Relaxed structures: Ta3Nb5

In Ta3Nb5, every Nb atom was replaced by Ti, Zr or Mo. Each began in the structure of Ta3Nb5, and the atoms and the lattice relaxed within its symmetry.

Ta3Nb5 (P4/mmm), relaxed in AM05 (VASP):
{"group": "P4/mmm", "cell": {"a": 3.272, "c": 13.067}, "sites": [["Nb", "1b", 0, 0, 0.5], ["Nb", "2g", 0, 0, 0.2491], ["Nb", "2h", 0.5, 0.5, 0.1257], ["Ta", "1a", 0, 0, 0], ["Ta", "2h", 0.5, 0.5, 0.3752]]}

Ta3Nb5 (P4/mmm), relaxed in mBEEF (VASP):
{"group": "P4/mmm", "cell": {"a": 3.266, "c": 13.079}, "sites": [["Nb", "1b", 0, 0, 0.5], ["Nb", "2g", 0, 0, 0.2498], ["Nb", "2h", 0.5, 0.5, 0.1253], ["Ta", "1a", 0, 0, 0], ["Ta", "2h", 0.5, 0.5, 0.3755]]}

Ta3Nb5 (P4/mmm), relaxed in r2SCAN+D3(BJ)+SOC (our DFT code):
{"group": "P4/mmm", "cell": {"a": 3.287, "c": 13.135}, "sites": [["Nb", "1b", 0, 0, 0.5], ["Nb", "2g", 0, 0, 0.249], ["Nb", "2h", 0.5, 0.5, 0.1259], ["Ta", "1a", 0, 0, 0], ["Ta", "2h", 0.5, 0.5, 0.3753]]}

Ta3Nb5 (P4/mmm), relaxed in HSE12s+SOC (our DFT code):
{"group": "P4/mmm", "cell": {"a": 3.299, "c": 13.158}, "sites": [["Nb", "1b", 0, 0, 0.5], ["Nb", "2g", 0, 0, 0.2482], ["Nb", "2h", 0.5, 0.5, 0.1264], ["Ta", "1a", 0, 0, 0], ["Ta", "2h", 0.5, 0.5, 0.375]]}

Ta3Nb5 (P4/mmm), relaxed in HSE06 (our DFT code):
{"group": "P4/mmm", "cell": {"a": 3.301, "c": 13.137}, "sites": [["Nb", "1b", 0, 0, 0.5], ["Nb", "2g", 0, 0, 0.2485], ["Nb", "2h", 0.5, 0.5, 0.1263], ["Ta", "1a", 0, 0, 0], ["Ta", "2h", 0.5, 0.5, 0.375]]}

Ta3Ti5 (P4/mmm), unstable to distortion according to a learned potential, relaxed in PBEsol (our DFT code) (doubtful: it relaxed to a cell whose proportions differ from the given one's by over 8%):
{"group": "P4/mmm", "cell": {"a": 3.266, "c": 12.641}, "sites": [["Ta", "1a", 0, 0, 0], ["Ta", "2h", 0.5, 0.5, 0.374], ["Ti", "1b", 0, 0, 0.5], ["Ti", "2g", 0, 0, 0.2521], ["Ti", "2h", 0.5, 0.5, 0.1209]]}

Ta3Ti5 (P4/mmm), unstable to distortion according to a learned potential, relaxed in AM05 (VASP) (doubtful: it relaxed to a cell whose proportions differ from the given one's by over 8%):
{"group": "P4/mmm", "cell": {"a": 3.257, "c": 12.673}, "sites": [["Ta", "1a", 0, 0, 0], ["Ta", "2h", 0.5, 0.5, 0.3743], ["Ti", "1b", 0, 0, 0.5], ["Ti", "2g", 0, 0, 0.2518], ["Ti", "2h", 0.5, 0.5, 0.1211]]}

Ta3Ti5 (P4/mmm), unstable to distortion according to a learned potential, relaxed in r2SCAN+D3(BJ)+SOC (our DFT code):
{"group": "P4/mmm", "cell": {"a": 3.346, "c": 12.179}, "sites": [["Ta", "1a", 0, 0, 0], ["Ta", "2h", 0.5, 0.5, 0.3737], ["Ti", "1b", 0, 0, 0.5], ["Ti", "2g", 0, 0, 0.2514], ["Ti", "2h", 0.5, 0.5, 0.1219]]}

Ta3Ti5 (P4/mmm), unstable to distortion according to a learned potential, relaxed in HSE06 (our DFT code):
{"group": "P4/mmm", "cell": {"a": 3.414, "c": 12.032}, "sites": [["Ta", "1a", 0, 0, 0], ["Ta", "2h", 0.5, 0.5, 0.366], ["Ti", "1b", 0, 0, 0.5], ["Ti", "2g", 0, 0, 0.2556], ["Ti", "2h", 0.5, 0.5, 0.1274]]}

Ta3Zr5 (P4/mmm), unstable to distortion according to a learned potential, relaxed in PBEsol (our DFT code):
{"group": "P4/mmm", "cell": {"a": 3.39, "c": 14.061}, "sites": [["Ta", "1a", 0, 0, 0], ["Ta", "2h", 0.5, 0.5, 0.3798], ["Zr", "1b", 0, 0, 0.5], ["Zr", "2g", 0, 0, 0.259], ["Zr", "2h", 0.5, 0.5, 0.1178]]}

Ta3Zr5 (P4/mmm), unstable to distortion according to a learned potential, relaxed in AM05 (VASP):
{"group": "P4/mmm", "cell": {"a": 3.389, "c": 14.077}, "sites": [["Ta", "1a", 0, 0, 0], ["Ta", "2h", 0.5, 0.5, 0.3801], ["Zr", "1b", 0, 0, 0.5], ["Zr", "2g", 0, 0, 0.259], ["Zr", "2h", 0.5, 0.5, 0.1177]]}

Ta3Zr5 (P4/mmm), unstable to distortion according to a learned potential, relaxed in r2SCAN+D3(BJ)+SOC (our DFT code):
{"group": "P4/mmm", "cell": {"a": 3.42, "c": 14.098}, "sites": [["Ta", "1a", 0, 0, 0], ["Ta", "2h", 0.5, 0.5, 0.3806], ["Zr", "1b", 0, 0, 0.5], ["Zr", "2g", 0, 0, 0.2594], ["Zr", "2h", 0.5, 0.5, 0.1175]]}

Ta3Zr5 (P4/mmm), unstable to distortion according to a learned potential, relaxed in HSE06 (our DFT code) (doubtful: it relaxed to a cell whose proportions differ from the given one's by over 8%):
{"group": "P4/mmm", "cell": {"a": 3.632, "c": 12.99}, "sites": [["Ta", "1a", 0, 0, 0], ["Ta", "2h", 0.5, 0.5, 0.3907], ["Zr", "1b", 0, 0, 0.5], ["Zr", "2g", 0, 0, 0.2571], ["Zr", "2h", 0.5, 0.5, 0.1122]]}

Ta3Mo5 (P4/mmm), relaxed in AM05 (VASP):
{"group": "P4/mmm", "cell": {"a": 3.17, "c": 12.749}, "sites": [["Mo", "1b", 0, 0, 0.5], ["Mo", "2g", 0, 0, 0.2457], ["Mo", "2h", 0.5, 0.5, 0.1278], ["Ta", "1a", 0, 0, 0], ["Ta", "2h", 0.5, 0.5, 0.3756]]}

Ta3Mo5 (P4/mmm), relaxed in mBEEF (VASP):
{"group": "P4/mmm", "cell": {"a": 3.167, "c": 12.734}, "sites": [["Mo", "1b", 0, 0, 0.5], ["Mo", "2g", 0, 0, 0.246], ["Mo", "2h", 0.5, 0.5, 0.1277], ["Ta", "1a", 0, 0, 0], ["Ta", "2h", 0.5, 0.5, 0.3759]]}

Ta3Mo5 (P4/mmm), relaxed in r2SCAN+D3(BJ)+SOC (our DFT code):
{"group": "P4/mmm", "cell": {"a": 3.179, "c": 12.798}, "sites": [["Mo", "1b", 0, 0, 0.5], ["Mo", "2g", 0, 0, 0.2456], ["Mo", "2h", 0.5, 0.5, 0.128], ["Ta", "1a", 0, 0, 0], ["Ta", "2h", 0.5, 0.5, 0.3758]]}

Ta3Mo5 (P4/mmm), relaxed in HSE12s+SOC (our DFT code):
{"group": "P4/mmm", "cell": {"a": 3.179, "c": 12.845}, "sites": [["Mo", "1b", 0, 0, 0.5], ["Mo", "2g", 0, 0, 0.2444], ["Mo", "2h", 0.5, 0.5, 0.1291], ["Ta", "1a", 0, 0, 0], ["Ta", "2h", 0.5, 0.5, 0.376]]}

Ta3Zr5 (P4/mmm), held on the lattice of Ta3Nb5, relaxed in r2SCAN (our DFT code):
{"group": "P4/mmm", "cell": {"a": 3.305, "c": 13.212}, "sites": [["Ta", "1a", 0, 0, 0], ["Ta", "2h", 0.5, 0.5, 0.3777], ["Zr", "1b", 0, 0, 0.5], ["Zr", "2g", 0, 0, 0.2553], ["Zr", "2h", 0.5, 0.5, 0.1209]]}

Ta3Zr5 (P4/mmm), held on the lattice of Ta3Nb5, relaxed in PBEsol (our DFT code):
{"group": "P4/mmm", "cell": {"a": 3.277, "c": 13.093}, "sites": [["Ta", "1a", 0, 0, 0], ["Ta", "2h", 0.5, 0.5, 0.377], ["Zr", "1b", 0, 0, 0.5], ["Zr", "2g", 0, 0, 0.2548], ["Zr", "2h", 0.5, 0.5, 0.1218]]}

Ta3Zr5 (P4/mmm), held on the lattice of Ta3Nb5, relaxed in AM05 (VASP):
{"group": "P4/mmm", "cell": {"a": 3.272, "c": 13.067}, "sites": [["Ta", "1a", 0, 0, 0], ["Ta", "2h", 0.5, 0.5, 0.3771], ["Zr", "1b", 0, 0, 0.5], ["Zr", "2g", 0, 0, 0.2548], ["Zr", "2h", 0.5, 0.5, 0.1219]]}

Ta3Zr5 (P4/mmm), held on the lattice of Ta3Nb5, relaxed in r2SCAN+D3(BJ)+SOC (our DFT code):
{"group": "P4/mmm", "cell": {"a": 3.287, "c": 13.132}, "sites": [["Ta", "1a", 0, 0, 0], ["Ta", "2h", 0.5, 0.5, 0.3774], ["Zr", "1b", 0, 0, 0.5], ["Zr", "2g", 0, 0, 0.2546], ["Zr", "2h", 0.5, 0.5, 0.1215]]}

Ta3Zr5 (P4/mmm), held on the lattice of Ta3Nb5, relaxed in HSE06 (our DFT code):
{"group": "P4/mmm", "cell": {"a": 3.301, "c": 13.138}, "sites": [["Ta", "1a", 0, 0, 0], ["Ta", "2h", 0.5, 0.5, 0.3783], ["Zr", "1b", 0, 0, 0.5], ["Zr", "2g", 0, 0, 0.2558], ["Zr", "2h", 0.5, 0.5, 0.1208]]}
